Relaxed structures: Hf2Ni2Al

Films of Hf2Ni2Al with (100) faces were cut to different thicknesses. Each has the bulk's composition, and bare surfaces. Indices refer to the conventional cell of the ordered crystal (P4/mbm). The in-plane lattice was held at the bulk's, and all atoms relaxed.

The (100) surface of Hf2Ni2Al (P4/mbm), 3.5 Å film, relaxed in PBE (VASP):
5
Lattice="6.9835 0 0 0 3.2985 0 0 0 15.3772" pbc="T T F"
Hf 2.335 1.649 6.745
Ni 4.526 0 6.787
Al 0 0 7.689
Ni 2.457 0 8.591
Hf 4.649 1.649 8.632

The (100) surface of Hf2Ni2Al (P4/mbm), 7.0 Å film, relaxed in PBE (VASP):
10
Lattice="6.9835 0 0 0 3.2985 0 0 0 18.869" pbc="T T F"
Hf 2.299 1.649 6.658
Ni 4.411 0 6.815
Al 6.953 0 7.735
Ni 2.591 0 8.524
Hf 4.697 1.649 8.861
Hf 1.205 1.649 10.009
Ni 6.083 0 10.345
Al 3.461 0 11.134
Ni 0.919 0 12.054
Hf 5.791 1.649 12.211

The (100) surface of Hf2Ni2Al (P4/mbm), 10.5 Å film, relaxed in PBE (VASP):
15
Lattice="6.9835 0 0 0 3.2985 0 0 0 22.3609" pbc="T T F"
Hf 2.297 1.649 6.675
Ni 4.407 0 6.828
Al 6.93 0 7.732
Ni 2.581 0 8.528
Hf 4.674 1.649 8.885
Hf 1.187 1.649 10.002
Ni 6.082 0 10.304
Al 3.492 0 11.18
Ni 0.901 0 12.057
Hf 5.796 1.649 12.358
Hf 2.309 1.649 13.476
Ni 4.402 0 13.833
Al 0.053 0 14.629
Ni 2.577 0 15.533
Hf 4.687 1.649 15.686
